Relaxed structures from a DFT study of As on O's site in Nb2O5 (C2/c)

They can include metastable forms and reference structures, such as a clean host or a free molecule. Learned potentials proposed many of the starting structures, and made any amorphous part.

A periodic cell (AsNb20O49, charge +4, net moment 1 μB), relaxed in DD-RSH-CAM:
70
Lattice="6.3972 -7.3394 0.0298 -7.8231 -2.4465 5.3619 -4.9713 -7.3394 -5.4214" pbc="T T T"
Nb -0.652 -13.485 -4.112
Nb -3.506 -10.937 -4.053
Nb -3.502 -6.056 -4.08
O -5.3 -6.743 -4.049
O -1.689 -14.948 -3.394
O -1.729 -10.069 -3.395
O -4.251 -9.521 -2.855
O 2.162 -11.949 -2.753
O -0.741 -12.44 -2.66
O -7.029 -9.874 -2.643
O -0.759 -7.542 -2.648
O -3.231 -11.909 -2.065
O 3.104 -9.345 -2.08
O -3.22 -7.011 -2.067
Nb -4.218 -13.414 -1.444
O -6.057 -12.778 -1.41
Nb -1.381 -11.05 -1.4
Nb 2.269 -10.871 -1.359
Nb -7.765 -8.453 -1.383
Nb -4.081 -8.532 -1.392
Nb -1.463 -6.08 -1.377
O 0.335 -5.457 -1.305
O 0.418 -10.504 -1.223
Nb 2.075 -6.072 -1.065
O -5.925 -7.852 -1.026
O -8.872 -11.897 -0.788
O -2.478 -14.334 -0.744
O -2.451 -9.511 -0.728
O 3.972 -6.998 -0.662
O -2.557 -4.59 -0.666
O -4.946 -14.885 -0.157
O 1.49 -7.688 -0.155
O 1.476 -2.655 -0.12
O -7.909 -14.417 -0.043
O -1.412 -7.116 0.041
O -1.478 -2.16 0.012
O -1.448 -12.026 0.088
O -7.834 -9.493 0.054
O -5.024 -9.765 0.156
O -4.005 -12.507 0.596
O -10.323 -10.065 0.576
O -3.767 -7.698 0.561
O 2.424 -5.198 0.622
O -3.942 -2.786 0.677
As -4.771 -5.18 1.195
O -6.766 -11.677 1.292
Nb -8.573 -11.006 1.273
Nb -2.056 -8.604 1.302
Nb -5.471 -8.014 1.304
O -7.01 -6.999 1.299
Nb -8.648 -6.085 1.272
O -0.317 -4.283 1.321
Nb -2.008 -3.494 1.287
Nb -5.004 -11.137 1.39
O -0.281 -9.231 1.356
Nb 1.489 -8.592 1.412
O -3.143 -10.052 2.041
O -9.639 -7.611 1.981
O -3.188 -5.039 1.978
O -5.793 -9.457 2.503
O 0.746 -7.067 2.521
O -5.668 -4.454 2.469
O -2.172 -7.529 2.717
O -8.628 -5.085 2.735
O -4.824 -7.286 3.095
O -4.595 -2.078 3.359
Nb -2.767 -10.844 3.948
Nb -2.811 -6.073 3.934
O -1.013 -10.289 4.066
Nb -5.577 -3.551 4.099

A periodic cell (AsNb20O49, charge +3), relaxed in DD-RSH-CAM:
70
Lattice="6.3972 -7.3394 0.0298 -7.8231 -2.4465 5.3619 -4.9713 -7.3394 -5.4214" pbc="T T T"
Nb -0.651 -13.484 -4.109
Nb -3.508 -10.934 -4.063
O -5.303 -6.749 -4.054
Nb -3.496 -6.081 -4.09
O -1.684 -14.94 -3.37
O -1.731 -10.067 -3.406
O -4.246 -9.527 -2.85
O -0.739 -12.437 -2.66
O 2.14 -11.998 -2.697
O -0.753 -7.524 -2.677
O -7.035 -9.889 -2.63
O -3.248 -11.913 -2.067
O 3.098 -9.369 -2.057
O -3.215 -7.028 -2.069
O -6.105 -12.797 -1.459
Nb -4.273 -13.398 -1.444
Nb -1.395 -11.05 -1.406
Nb -4.104 -8.53 -1.384
Nb -7.776 -8.433 -1.382
Nb -1.45 -6.077 -1.382
Nb 2.235 -10.926 -1.303
O 0.339 -5.432 -1.303
O 0.39 -10.478 -1.229
O -5.932 -7.822 -1.057
Nb 2.066 -6.088 -1.051
O -8.881 -11.911 -0.811
O -2.501 -14.332 -0.741
O -2.454 -9.532 -0.741
O -2.503 -4.588 -0.67
O 3.972 -7.014 -0.638
O -4.966 -14.865 -0.142
O 1.476 -7.653 -0.129
O 1.479 -2.666 -0.143
O -7.904 -14.419 -0.043
O -7.862 -9.51 0.02
O -1.37 -7.134 0.018
O -1.436 -2.178 0.024
O -1.448 -12.039 0.082
O -5.037 -9.716 0.185
O -3.709 -7.699 0.523
O -4.027 -12.472 0.592
O -10.341 -10.065 0.56
O 2.439 -5.187 0.644
O -3.876 -2.696 0.679
As -4.789 -5.263 1.079
O -6.768 -11.632 1.299
Nb -8.583 -10.994 1.25
O -0.268 -9.25 1.344
Nb -2.05 -8.622 1.286
Nb -5.423 -7.888 1.347
O -7.064 -7.039 1.297
Nb -8.679 -6.085 1.253
O -0.311 -4.281 1.328
Nb -2.027 -3.528 1.312
Nb -5.002 -11.09 1.426
Nb 1.493 -8.602 1.435
O -3.201 -5.058 1.918
O -3.143 -10.055 2.034
O -9.665 -7.609 1.977
O -5.648 -4.442 2.4
O -5.74 -9.399 2.546
O 0.737 -7.066 2.532
O -2.151 -7.556 2.701
O -8.636 -5.097 2.722
O -4.748 -7.237 3.18
O -4.605 -2.072 3.347
Nb -2.883 -6.11 3.905
Nb -2.791 -10.881 3.971
O -1.022 -10.321 4.037
Nb -5.597 -3.597 4.018

A periodic cell (AsNb20O49, charge +2, net moment 1 μB), relaxed in DD-RSH-CAM:
70
Lattice="6.3972 -7.3394 0.0298 -7.8231 -2.4465 5.3619 -4.9713 -7.3394 -5.4214" pbc="T T T"
Nb -0.722 -13.486 -4.079
O -5.309 -6.768 -4.096
Nb -3.535 -6.17 -4.089
Nb -3.636 -11.098 -4.048
O -1.747 -15.022 -3.396
O -1.682 -10.089 -3.387
O 2.19 -11.872 -2.926
O -4.198 -9.556 -2.836
O -7.205 -10.088 -2.672
O -0.729 -12.479 -2.636
O -0.787 -7.533 -2.608
O 3.207 -9.291 -2.074
O -3.28 -6.985 -2.062
O -3.19 -11.884 -2.043
Nb -1.458 -10.822 -1.584
Nb 2.184 -10.812 -1.535
O 0.325 -10.238 -1.504
Nb -7.855 -8.551 -1.451
O -6.056 -7.938 -1.454
Nb -4.189 -13.438 -1.363
Nb -4.263 -8.517 -1.405
Nb -1.484 -6.066 -1.373
O -5.986 -12.796 -1.328
O 0.313 -5.501 -1.266
Nb 2.086 -6.222 -1.162
O -2.407 -14.336 -0.708
O -8.792 -11.888 -0.669
O -2.418 -9.472 -0.698
O -2.645 -4.592 -0.733
O 3.962 -7.019 -0.624
O -4.915 -10 -0.184
As -5.633 -5.17 -0.184
O -4.868 -14.913 -0.135
O 1.453 -7.697 -0.125
O -0.955 -12.05 -0.017
O -7.854 -9.508 0.048
O 1.474 -2.725 -0.047
O -1.509 -2.248 0.05
O -7.819 -14.414 0.109
O -1.526 -7.071 0.09
O -3.806 -12.446 0.617
O -10.325 -10.101 0.64
O -3.98 -7.708 0.641
O -4.008 -2.81 0.638
O 2.418 -5.26 0.73
Nb -8.493 -10.964 1.278
Nb -4.869 -10.912 1.322
Nb -2.096 -8.555 1.336
Nb -8.623 -6.155 1.299
O -0.432 -4.346 1.308
Nb -2.289 -3.792 1.319
O -6.674 -11.52 1.372
O -0.331 -9.212 1.382
Nb 1.471 -8.654 1.437
O -6.835 -6.945 1.44
Nb -5.052 -6.662 1.771
O -3.112 -10.054 1.97
O -9.566 -7.619 1.998
O -3.223 -5.288 2.036
O -5.558 -9.297 2.522
O 0.765 -7.066 2.586
O -8.569 -5.117 2.719
O -5.671 -4.801 2.689
O -2.217 -7.563 2.798
O -4.664 -2.148 3.324
O -4.686 -7.005 3.622
O -7.426 -3.043 4.043
Nb -2.825 -10.968 4.057
Nb -2.796 -6.052 4.091
Nb -5.652 -3.715 4.061

A periodic cell (AsNb20O49, charge +1), relaxed in DD-RSH-CAM:
70
Lattice="6.3972 -7.3394 0.0298 -7.8231 -2.4465 5.3619 -4.9713 -7.3394 -5.4214" pbc="T T T"
Nb -0.736 -13.497 -4.086
O -5.309 -6.754 -4.083
Nb -3.533 -6.154 -4.07
Nb -3.61 -11.086 -4.038
O -1.736 -15.016 -3.387
O -1.69 -10.097 -3.383
O 2.209 -11.856 -2.945
O -4.184 -9.555 -2.807
O -0.74 -12.469 -2.653
O -7.217 -10.101 -2.673
O -0.782 -7.549 -2.597
O 3.224 -9.313 -2.053
O -3.193 -11.89 -2.029
O -3.281 -6.983 -2.049
Nb -1.46 -10.847 -1.541
Nb 2.154 -10.82 -1.523
O 0.322 -10.217 -1.501
O -6.076 -8.012 -1.477
Nb -7.88 -8.575 -1.438
Nb -4.263 -8.517 -1.377
Nb -1.476 -6.067 -1.367
Nb -4.193 -13.437 -1.347
O -5.99 -12.806 -1.326
O 0.316 -5.488 -1.28
Nb 2.109 -6.16 -1.229
O -2.397 -14.338 -0.684
O -8.791 -11.893 -0.665
O -2.421 -9.483 -0.689
O -2.631 -4.598 -0.735
O 3.962 -7.014 -0.63
As -5.625 -5.27 -0.318
O -4.918 -9.999 -0.155
O -4.865 -14.926 -0.136
O 1.467 -7.642 -0.101
O -0.97 -12.064 -0.05
O 1.474 -2.711 -0.04
O -7.819 -14.413 0.105
O -7.856 -9.522 0.065
O -1.493 -7.075 0.09
O -1.489 -2.239 0.059
O -3.814 -12.455 0.621
O -3.914 -7.717 0.644
O -3.986 -2.777 0.621
O -10.323 -10.101 0.66
O 2.422 -5.243 0.737
Nb -8.501 -10.99 1.297
Nb -4.881 -10.954 1.328
Nb -8.573 -6.169 1.316
O -0.418 -4.328 1.315
Nb -2.271 -3.764 1.296
O -6.683 -11.569 1.362
O -0.331 -9.209 1.363
Nb -2.111 -8.556 1.351
Nb 1.462 -8.63 1.405
O -6.821 -6.883 1.528
Nb -4.978 -6.495 1.667
O -3.117 -10.059 1.981
O -9.55 -7.629 1.999
O -3.204 -5.277 2.015
O -5.593 -9.417 2.552
O 0.775 -7.066 2.602
O -8.566 -5.092 2.719
O -5.645 -4.751 2.703
O -2.188 -7.562 2.812
O -4.665 -2.132 3.336
O -4.676 -7.026 3.584
Nb -2.831 -10.967 4.048
O -7.433 -3.021 4.046
Nb -2.815 -6.06 4.086
Nb -5.657 -3.684 4.077

A periodic cell (AsNb20O49, net moment 1 μB), relaxed in DD-RSH-CAM:
70
Lattice="6.3972 -7.3394 0.0298 -7.8231 -2.4465 5.3619 -4.9713 -7.3394 -5.4214" pbc="T T T"
Nb -0.723 -13.503 -4.09
O -5.306 -6.764 -4.068
Nb -3.519 -6.153 -4.066
Nb -3.607 -11.08 -4.031
O -1.739 -15.014 -3.389
O -1.695 -10.104 -3.39
O 2.189 -11.852 -2.957
O -4.181 -9.554 -2.792
O -0.74 -12.476 -2.659
O -7.204 -10.076 -2.677
O -0.776 -7.553 -2.601
O 3.223 -9.316 -2.058
O -3.2 -11.896 -2.03
O -3.279 -6.989 -2.045
Nb -1.46 -10.868 -1.539
Nb 2.144 -10.82 -1.535
O 0.32 -10.214 -1.507
O -6.085 -8.001 -1.463
Nb -7.883 -8.572 -1.444
Nb -4.275 -8.501 -1.356
Nb -1.478 -6.059 -1.384
Nb -4.209 -13.434 -1.344
O -5.997 -12.826 -1.336
O 0.316 -5.478 -1.293
Nb 2.119 -6.135 -1.249
O -2.415 -14.348 -0.689
O -8.79 -11.898 -0.658
O -2.415 -9.501 -0.706
O -2.634 -4.592 -0.733
O 3.974 -7.019 -0.633
As -5.596 -5.233 -0.27
O -4.926 -10.021 -0.173
O -4.873 -14.946 -0.147
O -0.999 -12.079 -0.064
O 1.474 -7.618 -0.105
O 1.468 -2.706 -0.036
O -1.469 -2.235 0.043
O -7.8 -14.417 0.124
O -7.866 -9.528 0.058
O -1.5 -7.071 0.075
O -3.863 -12.471 0.611
O -3.903 -7.79 0.637
O -3.974 -2.759 0.625
O -10.326 -10.11 0.656
O 2.423 -5.236 0.736
Nb -8.498 -11.002 1.297
Nb -4.874 -10.967 1.317
O -0.329 -9.209 1.334
Nb -2.125 -8.555 1.332
Nb -8.547 -6.19 1.294
O -0.412 -4.323 1.317
Nb -2.267 -3.759 1.3
O -6.69 -11.576 1.352
Nb 1.455 -8.614 1.388
O -6.884 -6.912 1.5
Nb -4.983 -6.47 1.633
O -3.115 -10.072 1.97
O -9.591 -7.658 2.005
O -3.151 -5.252 2.044
O -5.591 -9.44 2.556
O 0.772 -7.071 2.602
O -8.56 -5.091 2.7
O -5.63 -4.776 2.729
O -2.167 -7.576 2.804
O -4.665 -2.138 3.332
O -4.608 -7.06 3.613
Nb -2.827 -10.978 4.024
O -1.03 -10.356 4.058
Nb -2.837 -6.08 4.086
Nb -5.658 -3.679 4.084

A periodic cell (AsNb20O49, charge -1), relaxed in DD-RSH-CAM:
70
Lattice="6.3972 -7.3394 0.0298 -7.8231 -2.4465 5.3619 -4.9713 -7.3394 -5.4214" pbc="T T T"
Nb -0.723 -13.49 -4.065
Nb -3.486 -6.131 -4.067
Nb -3.569 -11.031 -4.003
O -5.305 -6.716 -4.016
O -1.728 -15.002 -3.395
O -1.726 -10.098 -3.379
O 2.2 -11.798 -2.977
O -4.183 -9.507 -2.769
O -7.224 -10.073 -2.703
O -0.778 -12.466 -2.61
O -0.743 -7.55 -2.613
O -3.242 -11.896 -2.029
O 3.255 -9.298 -2.033
O -3.228 -6.975 -2.045
Nb 2.086 -10.742 -1.571
O 0.287 -10.177 -1.483
Nb -4.209 -13.446 -1.359
O -6.005 -12.837 -1.352
Nb -1.46 -10.96 -1.39
Nb -7.876 -8.584 -1.43
O -6.089 -8.023 -1.442
Nb -1.452 -6.034 -1.375
Nb -4.24 -8.464 -1.317
O 0.37 -5.478 -1.298
Nb 2.151 -6.122 -1.247
O -2.432 -4.524 -0.756
O -2.444 -14.368 -0.702
O -8.796 -11.912 -0.683
O -2.421 -9.472 -0.722
O 3.993 -6.998 -0.612
As -5.183 -5.382 -0.418
O -4.899 -14.975 -0.173
O -4.925 -10.035 -0.172
O 1.494 -7.619 -0.101
O -7.874 -9.559 0.046
O 1.474 -2.696 -0.045
O -7.816 -14.407 0.125
O -1.483 -11.991 0.09
O -1.494 -7.056 0.088
O -1.453 -2.18 0.094
O -3.981 -2.781 0.581
O -3.979 -12.532 0.654
O -10.328 -10.113 0.651
O -3.894 -7.873 0.714
O 2.433 -5.21 0.743
Nb -8.528 -11.042 1.329
Nb -4.887 -10.975 1.317
O -0.311 -9.225 1.308
Nb -2.132 -8.567 1.335
Nb -8.559 -6.125 1.303
O -0.387 -4.288 1.35
Nb -2.24 -3.773 1.281
O -6.698 -11.591 1.377
Nb 1.457 -8.633 1.376
O -6.888 -6.894 1.447
Nb -5.016 -6.419 1.549
O -3.096 -10.105 1.98
O -9.595 -7.661 1.977
O -3.13 -5.261 2.044
O -5.586 -9.448 2.572
O 0.767 -7.085 2.589
O -5.633 -4.76 2.68
O -2.141 -7.604 2.82
O -8.564 -5.123 2.77
O -4.671 -2.149 3.316
O -4.598 -7.056 3.546
Nb -2.815 -10.966 4.05
O -7.409 -3.017 4.026
Nb -2.837 -6.093 4.066
Nb -5.64 -3.689 4.064

A periodic cell (AsNb20O49, charge +5), relaxed in HSE06:
70
Lattice="6.3972 -7.3394 0.0298 -7.8231 -2.4465 5.3619 -4.9713 -7.3394 -5.4214" pbc="T T T"
Nb -0.646 -13.491 -4.093
Nb -3.485 -10.985 -4.067
Nb -3.515 -6.065 -4.106
O -5.29 -6.837 -4.037
O -1.71 -15.017 -3.428
O -1.723 -10.103 -3.403
O -4.299 -9.501 -2.968
O 2.14 -11.921 -2.871
O -0.719 -12.492 -2.577
O -7.015 -9.938 -2.577
O -0.738 -7.599 -2.538
O -3.224 -11.872 -2.059
O 3.143 -9.326 -2.097
O -3.222 -6.958 -2.092
Nb -4.211 -13.409 -1.453
Nb -4.087 -8.516 -1.472
O -6.033 -12.687 -1.371
Nb -1.377 -11.01 -1.387
Nb 2.288 -10.85 -1.439
Nb -7.795 -8.481 -1.391
Nb -1.432 -6.079 -1.364
O 0.347 -5.407 -1.328
O 0.437 -10.434 -1.25
Nb 2.139 -6.042 -1.158
O -5.941 -7.817 -1.069
O -2.456 -14.304 -0.772
O -8.84 -11.845 -0.742
O -2.465 -9.437 -0.744
O 3.957 -6.961 -0.697
O -2.589 -4.577 -0.663
O -4.957 -14.915 -0.246
O 1.49 -7.793 -0.237
O 1.459 -2.697 -0.18
O -7.909 -14.405 0.022
O -5.026 -9.86 -0.005
O -1.428 -7.077 0.131
O -1.592 -2.135 0.076
O -1.459 -11.927 0.16
O -7.684 -9.355 0.238
O -3.965 -12.578 0.588
O -10.269 -10.068 0.617
O -3.893 -7.663 0.575
O 2.422 -5.262 0.641
O -4.13 -3.075 0.755
Nb -5.614 -8.145 1.129
As -4.733 -4.869 1.158
O -6.758 -11.786 1.278
Nb -4.988 -11.17 1.324
Nb -8.534 -11.018 1.303
Nb -2.09 -8.591 1.312
O -6.845 -6.764 1.254
Nb -8.61 -6.071 1.31
O -0.301 -4.415 1.322
Nb -1.958 -3.556 1.309
O -0.335 -9.296 1.385
Nb 1.439 -8.545 1.395
O -3.184 -10.086 2.014
O -9.581 -7.63 1.97
O -3.185 -5.067 2.027
O -5.838 -9.539 2.441
O 0.696 -7.044 2.433
O -5.725 -4.469 2.506
O -2.192 -7.538 2.79
O -8.579 -5.091 2.829
O -4.902 -7.273 2.994
O -4.578 -2.072 3.402
Nb -2.768 -10.835 3.953
Nb -2.788 -6.034 3.962
O -1.025 -10.195 4.143
Nb -5.609 -3.547 4.144

A periodic cell (AsNb20O49, charge +4, atomic moments summing to 0.7 μB), relaxed in HSE06:
70
Lattice="6.3972 -7.3394 0.0298 -7.8231 -2.4465 5.3619 -4.9713 -7.3394 -5.4214" pbc="T T T"
Nb -0.632 -13.496 -4.083
Nb -3.526 -10.959 -4.069
Nb -3.506 -6.068 -4.102
O -5.286 -6.849 -4.015
O -1.692 -14.993 -3.396
O -1.739 -10.103 -3.404
O -4.302 -9.498 -2.931
O 2.124 -11.955 -2.793
O -0.703 -12.484 -2.571
O -7.006 -9.919 -2.571
O -0.724 -7.559 -2.596
O -3.24 -11.875 -2.059
O 3.126 -9.328 -2.064
O -3.203 -6.978 -2.082
Nb -4.273 -13.395 -1.469
O -6.1 -12.709 -1.438
Nb -1.387 -11.022 -1.4
Nb 2.262 -10.867 -1.363
Nb -4.099 -8.503 -1.435
Nb -7.776 -8.433 -1.381
Nb -1.42 -6.068 -1.368
O 0.359 -5.347 -1.311
O 0.413 -10.41 -1.236
Nb 2.09 -6.07 -1.073
O -5.926 -7.758 -1.004
O -2.489 -14.302 -0.753
O -8.875 -11.893 -0.78
O -2.466 -9.468 -0.746
O 3.964 -6.976 -0.655
O -2.561 -4.596 -0.658
O -4.986 -14.886 -0.221
O 1.469 -7.723 -0.223
O 1.439 -2.691 -0.196
O -7.884 -14.418 0.028
O -1.426 -11.973 0.145
O -5.03 -9.743 0.1
O -7.811 -9.463 0.115
O -1.329 -7.115 0.086
O -1.46 -2.153 0.085
O -3.729 -7.627 0.542
O -4.009 -12.519 0.576
O -10.319 -10.086 0.583
O 2.439 -5.228 0.668
O -3.947 -2.848 0.69
As -4.798 -5.198 1.125
O -6.762 -11.736 1.282
Nb -8.563 -11.016 1.271
Nb -2.037 -8.617 1.299
Nb -5.453 -7.995 1.267
O -6.988 -6.938 1.338
Nb -8.652 -6.063 1.28
O -0.323 -4.4 1.327
Nb -2.014 -3.55 1.327
Nb -4.995 -11.122 1.379
O -0.277 -9.339 1.355
Nb 1.48 -8.604 1.398
O -3.177 -10.057 2.022
O -9.63 -7.626 1.975
O -3.224 -5.099 1.963
O -5.714 -4.476 2.415
O -5.809 -9.459 2.495
O 0.714 -7.056 2.452
O -2.109 -7.567 2.771
O -8.611 -5.082 2.8
O -4.751 -7.25 3.092
O -4.588 -2.069 3.363
Nb -2.862 -6.1 3.93
Nb -2.766 -10.85 3.983
O -1.012 -10.202 4.086
Nb -5.607 -3.572 4.065

A periodic cell (AsNb20O49, charge +3), relaxed in HSE06:
70
Lattice="6.3972 -7.3394 0.0298 -7.8231 -2.4465 5.3619 -4.9713 -7.3394 -5.4214" pbc="T T T"
Nb -0.634 -13.491 -4.087
Nb -3.528 -10.95 -4.078
Nb -3.508 -6.089 -4.11
O -5.295 -6.857 -4.024
O -1.692 -14.971 -3.376
O -1.739 -10.1 -3.408
O -4.295 -9.506 -2.919
O 2.093 -12.009 -2.735
O -0.696 -12.472 -2.578
O -7.01 -9.916 -2.568
O -0.712 -7.536 -2.633
O -3.246 -11.878 -2.06
O -3.193 -7.001 -2.084
O 3.118 -9.363 -2.039
Nb -4.305 -13.378 -1.469
O -6.129 -12.706 -1.479
Nb -1.39 -11.026 -1.399
Nb -4.115 -8.505 -1.419
Nb -7.781 -8.416 -1.383
Nb -1.414 -6.066 -1.375
Nb 2.228 -10.931 -1.301
O 0.359 -5.326 -1.304
O 0.392 -10.381 -1.235
Nb 2.076 -6.075 -1.06
O -5.93 -7.729 -1.021
O -2.518 -14.303 -0.752
O -8.884 -11.897 -0.807
O -2.469 -9.495 -0.749
O -2.505 -4.585 -0.66
O 3.963 -6.99 -0.636
O -5.012 -14.865 -0.205
O 1.448 -7.689 -0.203
O 1.447 -2.699 -0.217
O -7.879 -14.411 0.02
O -1.401 -12.006 0.138
O -5.044 -9.703 0.138
O -7.839 -9.495 0.068
O -1.3 -7.13 0.064
O -1.399 -2.173 0.099
O -3.676 -7.639 0.507
O -4.026 -12.484 0.575
O -10.338 -10.089 0.562
O 2.451 -5.216 0.683
O -3.862 -2.736 0.686
As -4.823 -5.29 1.013
Nb -8.577 -11.011 1.248
O -6.766 -11.709 1.286
O -0.27 -9.345 1.339
Nb -2.036 -8.626 1.293
Nb -5.42 -7.891 1.303
O -7.085 -7.053 1.326
Nb -8.685 -6.061 1.267
O -0.314 -4.397 1.334
Nb -2.029 -3.576 1.347
Nb -5.003 -11.087 1.424
Nb 1.483 -8.61 1.412
O -3.243 -5.109 1.906
O -3.17 -10.059 2.027
O -9.675 -7.618 1.979
O -5.69 -4.453 2.338
O -5.771 -9.419 2.53
O 0.708 -7.047 2.462
O -2.094 -7.576 2.763
O -8.604 -5.093 2.79
O -4.712 -7.215 3.149
O -4.599 -2.057 3.353
Nb -2.902 -6.115 3.906
Nb -2.785 -10.883 4.005
Nb -5.618 -3.606 3.986
O -1.02 -10.229 4.057

A periodic cell (AsNb20O49, charge +2, atomic moments summing to 0.7 μB), relaxed in HSE06:
70
Lattice="6.3972 -7.3394 0.0298 -7.8231 -2.4465 5.3619 -4.9713 -7.3394 -5.4214" pbc="T T T"
Nb -3.636 -11.101 -4.061
O -5.307 -6.867 -4.096
Nb -3.54 -6.177 -4.1
Nb -0.71 -13.5 -4.049
O -1.753 -15.052 -3.407
O -1.698 -10.128 -3.399
O 2.155 -11.881 -2.966
O -4.226 -9.538 -2.896
O -0.699 -12.504 -2.554
O -7.174 -10.101 -2.617
O -0.749 -7.545 -2.547
O 3.206 -9.259 -2.053
O -3.26 -6.954 -2.062
O -3.2 -11.871 -2.041
Nb -1.47 -10.847 -1.536
Nb 2.167 -10.794 -1.544
O 0.309 -10.194 -1.459
Nb -4.215 -13.443 -1.392
Nb -7.839 -8.547 -1.429
Nb -4.266 -8.494 -1.422
O -6.057 -7.827 -1.446
Nb -1.458 -6.036 -1.365
O -5.991 -12.704 -1.327
O 0.34 -5.393 -1.273
Nb 2.091 -6.214 -1.173
O -2.427 -14.32 -0.725
O -8.799 -11.861 -0.68
O -2.449 -9.445 -0.689
O -2.66 -4.579 -0.738
O 3.963 -6.991 -0.631
O -4.983 -10.002 -0.25
O -4.911 -14.928 -0.2
O 1.414 -7.728 -0.193
As -5.609 -5.199 -0.202
O 1.441 -2.743 -0.119
O -0.953 -12.054 0.036
O -7.812 -9.503 0.11
O -1.46 -7.048 0.138
O -1.484 -2.249 0.112
O -7.783 -14.395 0.187
O -3.804 -12.436 0.604
O -10.311 -10.13 0.649
O -3.945 -7.706 0.608
O -4.011 -2.848 0.633
O 2.43 -5.288 0.755
Nb -8.493 -10.987 1.303
Nb -4.882 -10.903 1.299
Nb -2.083 -8.558 1.339
Nb -8.604 -6.141 1.289
O -0.437 -4.429 1.306
Nb -2.278 -3.807 1.332
O -6.669 -11.61 1.41
O -0.338 -9.322 1.376
Nb 1.455 -8.665 1.42
O -6.839 -6.982 1.388
Nb -5.042 -6.678 1.771
O -3.112 -10.076 1.973
O -9.57 -7.636 1.983
O -3.255 -5.329 2.028
O -5.549 -9.222 2.437
O 0.706 -7.055 2.499
O -5.696 -4.798 2.606
O -8.543 -5.118 2.771
O -2.201 -7.576 2.855
O -4.66 -2.127 3.333
O -4.691 -6.972 3.672
Nb -5.655 -3.716 4.035
Nb -2.806 -10.962 4.073
O -1.017 -10.291 4.075
Nb -2.792 -6.053 4.111

A periodic cell (AsNb20O49, charge +1), relaxed in HSE06:
70
Lattice="6.3972 -7.3394 0.0298 -7.8231 -2.4465 5.3619 -4.9713 -7.3394 -5.4214" pbc="T T T"
Nb -0.724 -13.515 -4.065
Nb -3.614 -11.096 -4.056
O -5.309 -6.856 -4.089
Nb -3.543 -6.163 -4.082
O -1.746 -15.048 -3.397
O -1.702 -10.131 -3.395
O 2.175 -11.861 -2.989
O -4.214 -9.539 -2.873
O -0.713 -12.489 -2.587
O -7.176 -10.11 -2.606
O -0.75 -7.561 -2.533
O -3.202 -11.872 -2.031
O 3.227 -9.283 -2.037
O -3.268 -6.952 -2.047
Nb -1.466 -10.858 -1.511
Nb 2.143 -10.804 -1.532
O 0.308 -10.163 -1.462
O -6.075 -7.901 -1.479
Nb -4.214 -13.435 -1.373
Nb -7.864 -8.563 -1.418
Nb -4.266 -8.5 -1.397
Nb -1.461 -6.045 -1.352
O -5.991 -12.711 -1.322
O 0.326 -5.384 -1.277
Nb 2.103 -6.152 -1.242
O -2.413 -14.313 -0.698
O -8.799 -11.86 -0.672
O -2.445 -9.458 -0.687
O -2.651 -4.582 -0.735
O 3.957 -6.987 -0.641
As -5.608 -5.282 -0.332
O -4.901 -14.942 -0.2
O -4.971 -10.01 -0.221
O 1.427 -7.666 -0.165
O 1.439 -2.729 -0.111
O -0.954 -12.064 0.009
O -7.813 -9.507 0.131
O -1.443 -7.057 0.147
O -1.452 -2.231 0.121
O -7.786 -14.397 0.173
O -3.807 -12.463 0.613
O -3.895 -7.726 0.625
O -3.979 -2.81 0.621
O -10.312 -10.127 0.67
O 2.434 -5.273 0.751
Nb -8.498 -11.003 1.316
Nb -4.892 -10.96 1.304
Nb -8.558 -6.164 1.309
O -0.419 -4.42 1.313
Nb -2.255 -3.772 1.317
O -6.684 -11.664 1.382
O -0.334 -9.322 1.356
Nb -2.091 -8.567 1.359
Nb 1.449 -8.643 1.39
O -6.823 -6.956 1.494
Nb -4.98 -6.504 1.652
O -3.124 -10.081 1.978
O -9.557 -7.647 1.99
O -3.212 -5.304 2.02
O -5.61 -9.389 2.484
O 0.724 -7.056 2.524
O -5.677 -4.739 2.634
O -8.534 -5.094 2.767
O -2.164 -7.576 2.869
O -4.66 -2.106 3.343
O -4.674 -6.99 3.61
Nb -2.811 -10.957 4.063
O -1.03 -10.257 4.074
Nb -2.807 -6.051 4.106
Nb -5.665 -3.674 4.059

A periodic cell (AsNb20O49, atomic moments summing to 0.9 μB), relaxed in HSE06:
70
Lattice="6.3972 -7.3394 0.0298 -7.8231 -2.4465 5.3619 -4.9713 -7.3394 -5.4214" pbc="T T T"
Nb -0.711 -13.517 -4.075
Nb -3.609 -11.092 -4.053
O -5.305 -6.865 -4.083
Nb -3.532 -6.154 -4.079
O -1.747 -15.044 -3.403
O -1.713 -10.137 -3.409
O 2.154 -11.869 -2.996
O -4.211 -9.542 -2.864
O -0.714 -12.493 -2.594
O -7.171 -10.1 -2.612
O -0.743 -7.559 -2.542
O -3.21 -11.885 -2.032
O 3.229 -9.295 -2.043
O -3.268 -6.962 -2.044
Nb -1.47 -10.87 -1.507
Nb 2.131 -10.817 -1.527
O 0.309 -10.169 -1.46
O -6.082 -7.898 -1.476
Nb -4.223 -13.44 -1.377
Nb -7.867 -8.57 -1.425
Nb -4.271 -8.498 -1.383
Nb -1.457 -6.031 -1.378
O -5.992 -12.716 -1.334
Nb 2.11 -6.129 -1.258
O 0.331 -5.372 -1.276
O -2.424 -14.323 -0.711
O -8.797 -11.863 -0.671
O -2.448 -9.464 -0.692
O -2.635 -4.576 -0.731
O 3.961 -6.994 -0.648
As -5.576 -5.251 -0.287
O -4.909 -14.956 -0.214
O -4.98 -10.022 -0.231
O 1.43 -7.652 -0.178
O 1.435 -2.729 -0.112
O -0.963 -12.078 0.003
O -7.822 -9.517 0.121
O -1.452 -7.056 0.127
O -1.438 -2.231 0.112
O -7.773 -14.399 0.178
O -3.853 -12.483 0.609
O -3.903 -7.761 0.628
O -3.965 -2.794 0.625
O -10.317 -10.135 0.665
O 2.435 -5.271 0.745
Nb -8.499 -11.018 1.316
Nb -4.891 -10.964 1.306
O -0.332 -9.323 1.338
Nb -2.092 -8.558 1.345
Nb -8.55 -6.158 1.286
O -0.414 -4.418 1.319
Nb -2.254 -3.781 1.318
O -6.694 -11.669 1.373
Nb 1.449 -8.63 1.374
O -6.86 -6.981 1.478
Nb -5.005 -6.517 1.653
O -3.123 -10.083 1.964
O -9.585 -7.667 1.992
O -3.18 -5.293 2.039
O -5.609 -9.414 2.486
O 0.72 -7.061 2.514
O -5.67 -4.766 2.658
O -8.52 -5.083 2.752
O -2.138 -7.58 2.863
O -4.664 -2.111 3.333
O -4.612 -7.014 3.628
Nb -2.814 -10.969 4.049
O -1.027 -10.258 4.063
Nb -2.813 -6.057 4.099
Nb -5.666 -3.667 4.062
